Relaxed structures from a DFT study of Si on Hf's site in HfO2 (Pca21)

They can include metastable forms and reference structures, such as a clean host or a free molecule. Learned potentials proposed many of the starting structures, and made any amorphous part.

A periodic cell (Hf31O64Si, charge +4), relaxed in DD-RSH-CAM:
96
Lattice="10.4923 0 0 5.2462 -10.0601 0 5.2462 0 -10.1175" pbc="T T T"
Si 10.593 -9.589 -10.092
Hf 15.986 -9.015 -10.075
Hf 10.611 -3.875 -10.093
Hf 13.274 -1.231 -10.087
Hf 18.314 -6.159 -10.006
Hf 13.21 -5.986 -9.977
O 10.933 -7.95 -9.794
O 19.918 -9.988 -8.952
O 6.564 -0.165 -8.959
O 14.534 -9.885 -8.861
O 9.172 -4.799 -8.856
O 11.802 -5.179 -8.784
O 17.05 -5.164 -8.828
O 14.467 -4.801 -8.841
O 11.955 -0.138 -8.832
O 11.155 -7.859 -8.376
O 16.443 -7.818 -8.403
O 8.578 -7.203 -8.389
O 13.784 -7.178 -8.322
O 5.923 -2.837 -8.332
O 11.151 -2.822 -8.338
O 13.781 -2.156 -8.291
O 8.537 -2.118 -8.302
Hf 12.966 -8.902 -7.615
Hf 10.223 -6.103 -7.554
Hf 7.644 -3.793 -7.565
Hf 18.166 -8.813 -7.532
Hf 15.512 -6.197 -7.543
Hf 12.886 -3.798 -7.52
Hf 5.068 -1.206 -7.534
Hf 10.306 -1.174 -7.523
O 9.046 -9.871 -6.376
O 6.448 -0.146 -6.365
O 14.292 -9.841 -6.31
O 6.408 -5.174 -6.324
O 11.633 -5.166 -6.287
O 14.259 -4.851 -6.313
O 9.033 -4.819 -6.328
O 11.658 -0.129 -6.3
O 12.336 -7.826 -5.921
O 9.712 -7.216 -5.88
O 17.579 -7.84 -5.811
O 14.991 -7.19 -5.76
O 7.106 -2.803 -5.793
O 12.336 -2.8 -5.797
O 4.484 -2.17 -5.778
O 9.736 -2.149 -5.768
Hf 10.654 -8.847 -5.094
Hf 8.014 -6.187 -5.08
Hf 13.229 -6.209 -5.059
Hf 5.387 -3.825 -5.065
Hf 13.256 -1.16 -5.07
Hf 15.869 -8.86 -5.014
Hf 10.633 -3.809 -5.029
Hf 8.004 -1.146 -5.043
O 9.267 -9.874 -3.842
O 14.504 -9.872 -3.761
O 6.644 -5.206 -3.798
O 11.894 -5.195 -3.77
O 9.255 -4.827 -3.806
O 14.504 -4.81 -3.802
O 6.627 -0.153 -3.807
O 11.886 -0.194 -3.771
O 8.661 -7.241 -3.389
O 11.271 -7.83 -3.333
O 13.901 -7.227 -3.253
O 5.969 -2.876 -3.25
O 3.327 -2.183 -3.275
O 6.033 -7.866 -3.179
O 11.215 -2.855 -3.228
O 8.583 -2.156 -3.227
Hf 5.121 -6.125 -2.677
Hf 7.808 -8.915 -2.636
Hf 10.324 -6.151 -2.625
Hf 5.073 -1.198 -2.566
Hf 10.33 -1.158 -2.555
Hf 12.947 -8.865 -2.536
Hf 12.945 -3.853 -2.501
Hf 7.7 -3.832 -2.519
O 9.13 -9.979 -1.308
O 9.065 -4.873 -1.263
O 6.542 -0.246 -1.262
O 14.513 -9.727 -1.161
O 6.402 -5.31 -1.226
O 3.812 -5.172 -1.245
O 11.607 -5.223 -1.237
O 1.187 -0.044 -1.192
O 8.186 -7.738 -0.867
O 12.358 -7.851 -0.775
O 9.58 -7.389 -0.831
O 4.496 -2.278 -0.796
O 1.904 -2.873 -0.721
O 7.172 -2.944 -0.677
O 9.789 -2.104 -0.732
Hf 10.615 -3.815 -0.001
Hf 2.827 -1.211 -0.001

A periodic cell (Hf31O64Si, charge +3, net moment 1 μB), relaxed in DD-RSH-CAM:
96
Lattice="10.4923 0 0 5.2462 -10.0601 0 5.2462 0 -10.1175" pbc="T T T"
Hf 13.275 -6.262 -10.088
Hf 10.701 -3.912 -10.089
Hf 15.888 -3.829 -10.103
Hf 13.262 -1.245 -10.064
Hf 15.969 -8.864 -10.048
Hf 18.462 -6.175 -10.006
Hf 8.163 -1.323 -9.975
Si 10.846 -8.826 -9.738
O 6.688 -0.027 -9.123
O 19.984 -9.719 -8.939
O 14.53 -4.857 -8.857
O 14.644 -9.925 -8.839
O 11.921 -5.236 -8.833
O 17.142 -5.153 -8.824
O 9.294 -4.832 -8.841
O 12.023 -0.135 -8.791
O 11.208 -7.893 -8.35
O 16.51 -7.814 -8.367
O 6.053 -2.75 -8.398
O 11.271 -2.827 -8.358
O 13.87 -7.225 -8.334
O 13.888 -2.155 -8.349
O 8.566 -7.12 -8.22
O 8.662 -2.176 -8.213
Hf 13.029 -8.888 -7.591
Hf 12.967 -3.852 -7.569
Hf 5.093 -1.14 -7.622
Hf 18.249 -8.817 -7.53
Hf 10.333 -6.185 -7.546
Hf 15.583 -6.179 -7.548
Hf 7.709 -3.849 -7.525
Hf 10.429 -1.18 -7.496
O 9.104 -9.875 -6.35
O 6.502 -0.173 -6.438
O 14.361 -9.868 -6.326
O 6.46 -5.176 -6.306
O 11.729 -5.198 -6.315
O 14.329 -4.851 -6.317
O 9.106 -4.837 -6.309
O 11.732 -0.151 -6.213
O 7.15 -7.858 -5.776
O 12.414 -7.883 -5.833
O 9.785 -7.207 -5.786
O 15.032 -7.213 -5.791
O 7.152 -2.836 -5.786
O 12.399 -2.813 -5.832
O 4.531 -2.147 -5.833
O 9.811 -2.164 -5.743
Hf 10.668 -8.899 -5.097
Hf 8.047 -6.189 -5.057
Hf 13.287 -6.211 -5.056
Hf 10.683 -3.864 -5.051
Hf 8.045 -1.159 -5.085
Hf 15.904 -8.857 -4.994
Hf 5.406 -3.795 -5.041
Hf 13.299 -1.165 -5.019
O 9.287 -9.852 -3.792
O 14.515 -9.894 -3.787
O 6.658 -5.202 -3.786
O 11.931 -5.228 -3.774
O 9.297 -4.852 -3.783
O 14.544 -4.852 -3.8
O 6.64 -0.184 -3.846
O 11.927 -0.204 -3.57
O 11.222 -7.86 -3.307
O 6.008 -7.838 -3.268
O 8.591 -7.186 -3.262
O 13.89 -7.232 -3.256
O 11.245 -2.889 -3.288
O 3.38 -2.24 -3.318
O 8.582 -2.209 -3.301
O 5.972 -2.852 -3.238
Hf 12.878 -8.844 -2.603
Hf 5.115 -6.164 -2.61
Hf 10.265 -1.298 -2.601
Hf 7.732 -8.791 -2.5
Hf 10.33 -6.188 -2.518
Hf 7.71 -3.872 -2.516
Hf 12.969 -3.88 -2.514
Hf 5.037 -1.19 -2.52
O 8.849 -10.049 -1.281
O 14.257 -9.927 -1.268
O 6.433 -0.155 -1.258
O 6.443 -5.312 -1.24
O 11.672 -5.182 -1.221
O 3.833 -5.025 -1.248
O 9.054 -4.915 -1.248
O 15.654 -9.755 -1.144
O 12.48 -7.845 -0.765
O 9.683 -7.349 -0.806
O 1.865 -2.745 -0.822
O 9.734 -2.204 -0.791
O 7.164 -2.889 -0.731
O 4.542 -2.276 -0.742
O 6.958 -8.066 -0.59
O 4.608 -7.492 -0.418

A periodic cell (Hf31O64Si, charge +2), relaxed in DD-RSH-CAM:
96
Lattice="10.4923 0 0 5.2462 -10.0601 0 5.2462 0 -10.1175" pbc="T T T"
Hf 15.94 -8.873 -10.068
Hf 13.266 -6.261 -10.093
Hf 10.697 -3.907 -10.083
Hf 15.915 -3.848 -10.112
Hf 13.263 -1.242 -10.065
Hf 18.559 -6.271 -10.039
Hf 8.128 -1.308 -9.963
Si 10.743 -8.645 -9.826
O 6.652 -0.022 -9.119
O 19.938 -9.674 -8.953
O 14.544 -4.855 -8.853
O 14.611 -9.926 -8.836
O 11.937 -5.219 -8.829
O 17.163 -5.182 -8.845
O 9.306 -4.825 -8.818
O 11.994 -0.153 -8.802
O 11.208 -7.874 -8.376
O 16.493 -7.845 -8.361
O 6.061 -2.752 -8.41
O 13.866 -7.228 -8.342
O 11.274 -2.827 -8.346
O 13.888 -2.138 -8.34
O 8.552 -7.121 -8.195
O 8.658 -2.187 -8.219
Hf 5.106 -1.104 -7.676
Hf 13.003 -8.899 -7.623
Hf 10.338 -6.183 -7.555
Hf 15.593 -6.189 -7.565
Hf 12.979 -3.851 -7.564
Hf 18.242 -8.837 -7.544
Hf 7.704 -3.876 -7.542
Hf 10.416 -1.177 -7.504
O 9.112 -9.882 -6.361
O 6.498 -0.181 -6.441
O 14.349 -9.877 -6.334
O 6.459 -5.192 -6.308
O 11.731 -5.2 -6.321
O 14.336 -4.86 -6.309
O 9.101 -4.841 -6.302
O 11.737 -0.165 -6.22
O 7.162 -7.875 -5.77
O 12.412 -7.884 -5.848
O 9.792 -7.209 -5.787
O 15.038 -7.228 -5.8
O 7.16 -2.854 -5.78
O 12.411 -2.828 -5.821
O 4.548 -2.16 -5.844
O 9.816 -2.169 -5.749
Hf 10.672 -8.9 -5.105
Hf 8.043 -6.197 -5.051
Hf 13.305 -6.224 -5.055
Hf 10.686 -3.872 -5.054
Hf 8.05 -1.171 -5.086
Hf 15.908 -8.866 -5.001
Hf 5.408 -3.818 -5.024
Hf 13.321 -1.181 -5.03
O 9.297 -9.868 -3.799
O 14.528 -9.906 -3.793
O 6.671 -5.217 -3.771
O 11.939 -5.236 -3.788
O 9.309 -4.862 -3.778
O 14.563 -4.895 -3.769
O 6.649 -0.187 -3.847
O 11.937 -0.221 -3.568
O 6.006 -7.852 -3.272
O 11.212 -7.868 -3.321
O 8.594 -7.199 -3.267
O 11.24 -2.895 -3.292
O 3.392 -2.258 -3.328
O 8.591 -2.217 -3.298
O 13.872 -7.247 -3.247
O 5.979 -2.855 -3.234
Hf 12.866 -8.852 -2.592
Hf 10.271 -1.302 -2.591
Hf 7.735 -8.799 -2.499
Hf 5.097 -6.238 -2.493
Hf 10.34 -6.195 -2.516
Hf 7.709 -3.89 -2.516
Hf 12.974 -3.897 -2.52
Hf 5.035 -1.205 -2.513
O 8.862 -10.05 -1.274
O 14.236 -9.935 -1.279
O 11.684 -5.178 -1.25
O 6.424 -0.171 -1.263
O 15.626 -9.709 -1.152
O 6.472 -5.282 -1.236
O 3.832 -4.965 -1.231
O 9.068 -4.913 -1.244
O 12.366 -7.848 -0.787
O 9.66 -7.348 -0.815
O 1.864 -2.732 -0.84
O 9.751 -2.197 -0.774
O 7.167 -2.882 -0.728
O 4.543 -2.261 -0.724
O 6.978 -8.076 -0.622
O 4.585 -7.355 -0.434

A periodic cell (Hf31O64Si, charge +1, net moment 1 μB), relaxed in DD-RSH-CAM:
96
Lattice="10.4923 0 0 5.2462 -10.0601 0 5.2462 0 -10.1175" pbc="T T T"
Hf 15.918 -8.864 -10.073
Hf 13.274 -6.195 -10.068
Hf 10.672 -3.879 -10.099
Hf 15.882 -3.841 -10.105
Hf 8.061 -1.233 -10.069
Hf 18.435 -6.181 -10.013
Si 10.987 -8.959 -9.832
O 20.104 -9.842 -9.121
O 6.776 -0.04 -8.898
O 14.628 -9.903 -8.847
O 11.921 -5.201 -8.818
O 17.156 -5.165 -8.815
O 9.303 -4.853 -8.834
O 14.535 -4.829 -8.827
O 12.028 -0.103 -8.829
O 11.205 -7.933 -8.385
O 6.022 -2.779 -8.367
O 11.253 -2.811 -8.372
O 16.486 -7.803 -8.344
O 8.603 -7.183 -8.309
O 13.852 -7.19 -8.302
O 8.625 -2.174 -8.309
O 13.872 -2.123 -8.311
Hf 10.343 -6.225 -7.561
Hf 12.954 -3.811 -7.556
Hf 10.38 -1.172 -7.554
Hf 5.113 -1.128 -7.638
Hf 13.017 -8.848 -7.532
Hf 18.205 -8.807 -7.546
Hf 15.564 -6.174 -7.535
Hf 7.722 -3.83 -7.532
O 9.092 -9.863 -6.409
O 6.481 -0.165 -6.353
O 14.351 -9.878 -6.328
O 6.438 -5.176 -6.298
O 11.688 -5.182 -6.301
O 9.068 -4.869 -6.307
O 14.306 -4.835 -6.299
O 11.713 -0.158 -6.281
O 7.135 -7.851 -5.806
O 12.378 -7.849 -5.81
O 9.756 -7.226 -5.792
O 15.003 -7.212 -5.788
O 7.145 -2.832 -5.793
O 12.381 -2.817 -5.803
O 9.773 -2.194 -5.828
O 4.53 -2.146 -5.819
Hf 10.653 -8.901 -5.062
Hf 13.29 -1.155 -5.054
Hf 15.899 -8.879 -5.031
Hf 8.031 -6.204 -5.021
Hf 13.267 -6.191 -5.03
Hf 5.399 -3.8 -5.043
Hf 10.653 -3.833 -5.01
Hf 8.054 -1.17 -5.048
O 9.267 -9.881 -3.821
O 14.53 -9.877 -3.833
O 6.642 -5.201 -3.774
O 11.914 -5.209 -3.765
O 9.286 -4.885 -3.782
O 14.536 -4.844 -3.783
O 6.644 -0.192 -3.809
O 11.904 -0.187 -3.705
O 11.178 -7.87 -3.289
O 5.967 -7.848 -3.293
O 5.957 -2.841 -3.256
O 3.335 -2.216 -3.309
O 8.611 -2.236 -3.334
O 8.531 -7.221 -3.206
O 13.852 -7.218 -3.247
O 11.209 -2.857 -3.236
Hf 5.094 -6.184 -2.594
Hf 12.912 -8.892 -2.543
Hf 10.294 -6.224 -2.506
Hf 12.927 -3.857 -2.506
Hf 7.704 -3.839 -2.519
Hf 5.032 -1.175 -2.528
Hf 10.277 -1.136 -2.465
Hf 7.607 -8.878 -2.439
O 8.799 -0.066 -1.456
O 8.934 -9.961 -1.267
O 6.418 -5.271 -1.236
O 11.654 -5.21 -1.225
O 3.812 -5.065 -1.239
O 9.039 -4.876 -1.246
O 6.296 -0.133 -1.248
O 6.191 -10.05 -1.103
O 7.136 -2.854 -0.754
O 1.893 -2.835 -0.758
O 4.487 -2.271 -0.775
O 9.748 -2.239 -0.753
O 12.479 -7.861 -0.733
O 9.726 -7.259 -0.739
O 4.799 -7.735 -0.621
O 7.052 -7.935 -0.531
Hf 8.036 -1.186 -0.006

A periodic cell (Hf31O64Si), relaxed in DD-RSH-CAM:
96
Lattice="10.4923 0 0 5.2462 -10.0601 0 5.2462 0 -10.1175" pbc="T T T"
Hf 15.898 -8.855 -10.066
Hf 18.566 -6.288 -10.053
Hf 13.281 -6.193 -10.072
Hf 10.684 -3.873 -10.085
Hf 15.922 -3.86 -10.11
Hf 13.272 -1.195 -10.11
Si 10.837 -8.717 -9.982
Hf 8.064 -1.26 -10.01
O 20.047 -9.755 -9.132
O 6.749 -0.097 -8.902
O 14.608 -9.92 -8.843
O 11.957 -5.185 -8.806
O 17.201 -5.208 -8.838
O 9.346 -4.872 -8.814
O 14.567 -4.831 -8.82
O 12.006 -0.123 -8.828
O 11.189 -7.899 -8.455
O 6.049 -2.791 -8.375
O 11.283 -2.804 -8.359
O 16.479 -7.842 -8.318
O 8.594 -7.172 -8.251
O 13.863 -7.206 -8.313
O 8.659 -2.216 -8.291
O 13.893 -2.108 -8.308
Hf 5.139 -1.096 -7.699
Hf 12.989 -8.879 -7.588
Hf 18.217 -8.832 -7.558
Hf 10.364 -6.217 -7.541
Hf 15.584 -6.187 -7.545
Hf 7.723 -3.876 -7.542
Hf 12.984 -3.805 -7.547
Hf 10.389 -1.177 -7.547
O 9.114 -9.87 -6.418
O 6.479 -0.168 -6.365
O 14.343 -9.881 -6.344
O 6.445 -5.191 -6.297
O 11.704 -5.175 -6.299
O 9.076 -4.873 -6.293
O 14.318 -4.848 -6.29
O 11.729 -0.169 -6.278
O 12.373 -7.844 -5.858
O 7.155 -7.871 -5.796
O 9.772 -7.227 -5.779
O 15.016 -7.221 -5.789
O 7.16 -2.853 -5.789
O 12.397 -2.821 -5.796
O 4.547 -2.156 -5.827
O 9.796 -2.185 -5.813
Hf 10.664 -8.908 -5.065
Hf 8.056 -1.179 -5.057
Hf 13.317 -1.161 -5.053
Hf 15.905 -8.887 -5.035
Hf 8.032 -6.216 -5.005
Hf 13.287 -6.211 -5.027
Hf 5.404 -3.812 -5.024
Hf 10.663 -3.834 -5.001
O 9.284 -9.893 -3.825
O 14.537 -9.88 -3.838
O 6.665 -5.2 -3.762
O 11.924 -5.211 -3.779
O 9.301 -4.892 -3.775
O 14.552 -4.879 -3.759
O 6.655 -0.194 -3.813
O 11.914 -0.197 -3.695
O 11.176 -7.869 -3.306
O 5.956 -7.843 -3.302
O 3.347 -2.236 -3.32
O 8.617 -2.244 -3.343
O 8.532 -7.225 -3.2
O 13.827 -7.23 -3.238
O 11.211 -2.861 -3.235
O 5.965 -2.838 -3.249
Hf 12.886 -8.895 -2.532
Hf 5.074 -6.246 -2.484
Hf 10.31 -6.224 -2.503
Hf 12.939 -3.874 -2.51
Hf 7.711 -3.849 -2.52
Hf 5.018 -1.186 -2.519
Hf 10.267 -1.135 -2.459
Hf 7.582 -8.864 -2.416
O 8.73 -0.117 -1.482
O 8.863 -10.004 -1.267
O 6.018 -9.868 -1.157
O 6.441 -5.246 -1.225
O 11.681 -5.21 -1.248
O 3.822 -4.983 -1.219
O 9.06 -4.87 -1.242
O 6.245 -0.125 -1.248
O 7.146 -2.853 -0.755
O 1.885 -2.797 -0.786
O 4.506 -2.263 -0.751
O 12.383 -7.873 -0.739
O 9.723 -7.257 -0.747
O 9.77 -2.228 -0.725
O 7.087 -7.903 -0.558
O 4.614 -7.49 -0.614

A periodic cell (Hf31O64Si, charge -1, net moment 1 μB), relaxed in DD-RSH-CAM:
96
Lattice="10.4923 0 0 5.2462 -10.0601 0 5.2462 0 -10.1175" pbc="T T T"
Hf 15.889 -8.898 -10.111
Hf 13.318 -6.163 -10.075
Hf 18.511 -6.218 -10.063
Hf 15.917 -3.857 -10.087
Hf 10.663 -3.846 -10.105
Hf 7.986 -1.154 -10.116
Hf 13.294 -1.15 -10.094
Si 10.871 -8.294 -10.012
O 14.513 -9.883 -8.855
O 11.842 -0.203 -8.872
O 19.643 -9.91 -8.797
O 11.912 -5.2 -8.83
O 17.154 -5.224 -8.825
O 14.538 -4.884 -8.834
O 9.284 -4.835 -8.833
O 6.696 -0.222 -8.789
O 11.188 -7.817 -8.441
O 16.449 -7.887 -8.316
O 8.561 -7.176 -8.261
O 13.82 -7.228 -8.309
O 5.95 -2.857 -8.302
O 11.205 -2.861 -8.318
O 8.589 -2.195 -8.293
O 13.843 -2.231 -8.32
Hf 12.95 -8.936 -7.589
Hf 18.2 -8.921 -7.612
Hf 7.68 -3.837 -7.566
Hf 12.942 -3.847 -7.554
Hf 10.31 -1.187 -7.601
Hf 5.066 -1.114 -7.644
Hf 10.284 -6.156 -7.538
Hf 15.568 -6.233 -7.55
O 11.708 -0.191 -6.356
O 9.087 -9.863 -6.292
O 14.32 -9.889 -6.341
O 6.424 -5.21 -6.299
O 11.667 -5.195 -6.288
O 9.05 -4.856 -6.302
O 14.293 -4.87 -6.304
O 6.438 -0.164 -6.311
O 7.148 -7.885 -5.779
O 12.37 -7.868 -5.823
O 9.775 -7.21 -5.777
O 15.01 -7.219 -5.763
O 7.15 -2.858 -5.771
O 12.394 -2.853 -5.773
O 4.529 -2.179 -5.803
O 9.786 -2.18 -5.792
Hf 15.919 -8.905 -5.064
Hf 13.298 -1.183 -5.059
Hf 10.652 -8.894 -5.036
Hf 8.024 -6.233 -5.026
Hf 13.269 -6.222 -5.025
Hf 5.399 -3.838 -5.048
Hf 10.651 -3.832 -5
Hf 8.05 -1.187 -5.043
O 11.907 -0.158 -3.86
O 9.274 -9.9 -3.77
O 14.537 -9.884 -3.828
O 6.657 -5.219 -3.771
O 11.916 -5.212 -3.768
O 9.289 -4.883 -3.778
O 14.54 -4.863 -3.784
O 6.659 -0.196 -3.793
O 11.2 -7.882 -3.264
O 5.953 -2.859 -3.251
O 3.335 -2.204 -3.27
O 8.6 -2.228 -3.309
O 5.955 -7.896 -3.233
O 8.564 -7.234 -3.228
O 13.838 -7.215 -3.215
O 11.205 -2.862 -3.219
Hf 7.667 -8.966 -2.514
Hf 12.946 -8.922 -2.515
Hf 5.095 -6.2 -2.532
Hf 10.311 -6.225 -2.509
Hf 12.94 -3.86 -2.486
Hf 7.702 -3.844 -2.512
Hf 5.068 -1.185 -2.503
Hf 10.322 -1.145 -2.455
O 14.176 -10.056 -1.387
O 1.396 -0.387 -1.394
O 3.83 -4.907 -1.254
O 6.396 -0.162 -1.266
O 9.098 -9.846 -1.241
O 6.464 -5.225 -1.245
O 11.684 -5.242 -1.242
O 9.075 -4.843 -1.249
O 12.425 -7.893 -0.711
O 9.749 -7.209 -0.717
O 1.943 -2.937 -0.661
O 7.141 -2.85 -0.74
O 4.509 -2.194 -0.739
O 9.792 -2.207 -0.709
O 7.088 -7.9 -0.64
O 4.631 -7.168 -0.591

A periodic cell (Hf31O64Si, charge -2), relaxed in DD-RSH-CAM:
96
Lattice="10.4923 0 0 5.2462 -10.0601 0 5.2462 0 -10.1175" pbc="T T T"
Hf 15.88 -8.887 -10.106
Hf 13.3 -6.179 -10.083
Hf 18.539 -6.204 -10.081
Hf 15.918 -3.868 -10.075
Hf 10.655 -3.846 -10.105
Hf 7.993 -1.162 -10.113
Hf 13.277 -1.166 -10.072
O 14.499 -9.878 -8.853
O 11.813 -0.207 -8.873
O 11.919 -5.189 -8.842
O 17.165 -5.238 -8.822
O 14.548 -4.897 -8.83
O 9.289 -4.841 -8.83
O 19.578 -9.982 -8.73
O 6.722 -0.309 -8.733
O 11.239 -7.803 -8.449
O 16.449 -7.894 -8.303
O 8.572 -7.194 -8.276
O 13.838 -7.235 -8.316
O 5.945 -2.888 -8.28
O 11.211 -2.857 -8.314
O 13.859 -2.287 -8.331
O 8.609 -2.221 -8.293
Hf 12.907 -8.927 -7.609
Hf 18.192 -8.928 -7.608
Hf 10.304 -6.197 -7.57
Hf 15.568 -6.234 -7.555
Hf 7.688 -3.85 -7.566
Hf 12.941 -3.863 -7.552
Hf 10.299 -1.183 -7.604
Hf 5.065 -1.136 -7.627
O 11.703 -0.192 -6.355
O 9.079 -9.857 -6.262
O 14.312 -9.885 -6.341
O 6.427 -5.211 -6.296
O 11.668 -5.209 -6.293
O 9.054 -4.856 -6.299
O 14.297 -4.872 -6.301
O 6.421 -0.156 -6.292
O 7.147 -7.879 -5.781
O 12.377 -7.873 -5.801
O 9.78 -7.211 -5.788
O 15.011 -7.211 -5.76
O 7.152 -2.851 -5.775
O 12.395 -2.859 -5.765
O 4.525 -2.179 -5.793
O 9.786 -2.176 -5.791
Hf 15.915 -8.902 -5.063
Hf 10.641 -8.893 -5.03
Hf 8.032 -6.228 -5.031
Hf 13.273 -6.222 -5.021
Hf 5.403 -3.837 -5.047
Hf 10.646 -3.836 -5.014
Hf 8.048 -1.178 -5.044
Hf 13.289 -1.177 -5.045
O 11.901 -0.138 -3.864
O 9.275 -9.899 -3.756
O 14.533 -9.87 -3.823
O 6.67 -5.202 -3.779
O 11.913 -5.206 -3.772
O 9.292 -4.876 -3.777
O 14.54 -4.857 -3.787
O 6.656 -0.193 -3.785
O 11.197 -7.878 -3.256
O 8.582 -7.235 -3.251
O 5.95 -2.849 -3.253
O 3.331 -2.199 -3.267
O 8.602 -2.227 -3.322
O 5.95 -7.871 -3.248
O 13.831 -7.202 -3.2
O 11.192 -2.856 -3.224
Hf 7.658 -8.943 -2.491
Hf 12.936 -8.917 -2.509
Hf 5.098 -6.183 -2.517
Hf 10.313 -6.216 -2.509
Hf 7.703 -3.837 -2.515
Hf 12.929 -3.846 -2.489
Hf 5.064 -1.174 -2.496
Hf 10.317 -1.142 -2.439
O 1.47 -0.471 -1.443
O 8.851 -0.075 -1.42
O 6.469 -5.18 -1.262
O 3.825 -4.829 -1.265
O 6.37 -0.141 -1.262
O 9.105 -9.819 -1.23
O 11.693 -5.244 -1.247
O 9.071 -4.843 -1.25
O 12.454 -7.897 -0.7
O 7.128 -7.842 -0.713
O 9.782 -7.184 -0.715
O 7.131 -2.839 -0.745
O 4.52 -2.172 -0.727
O 9.801 -2.215 -0.699
O 4.675 -7.006 -0.586
O 1.946 -2.956 -0.638
Si 5.542 -8.383 0
